Crystal record: Cu2SnO3 (Cc)

This crystal was built from Cu2SnS3 (Cc) by replacing S by O.

How was it computed?
VASP relaxed the cell in PBE, with PBE PAW potentials (O, Cu, Sn_d), a 520 eV cutoff, Gaussian smearing of 0.1 eV.

Computing times, on virtual CPUs of a shared server
Method | k-points | One run
PBE (VASP) | 6×6×5 | 3 min on 6 CPUs
One run is the wall time to compute the 12-atom cell from scratch, at fixed geometry with those k-points, plus any analysis of its bands, orbitals and charges, which differs between methods.

An atom moved by 0.9 Å as the cell relaxed, so its bonds may not be those that it was built with. A machine-learned potential finds that this structure, once disturbed, distorts and gains at least 48 meV per atom.

Where are the atoms?
The crystal is monoclinic, Cc (No. 9), with a = 6.008 Å, b = 10.743 Å, c = 5.972 Å, β = 113.6°. Its sites are O 4a (0.369, 0.4559, 0.187), 4a (0.374, 0.2457, 0.571), 4a (0.383, 0.0880, 0.124); Cu 4a (0.488, 0.0756, 0.521), 4a (0.419, 0.1822, 0.878); Sn 4a (0.019, 0.0895, 0.048). Sn has 4 O at 2.00 to 2.05 Å.

What does the calculation predict?
Property | PBE
Band gap (eV) | 0.22
Formation energy (eV/atom) | −0.766
Volume per atom (Å³) | 14.72

Local-orbital revPBE+D3 in the program SIESTA has no result, as it relaxes the crystal to another structure. The machine-learned potential MACE-MPA-0 has no result, as it relaxes the crystal to another structure.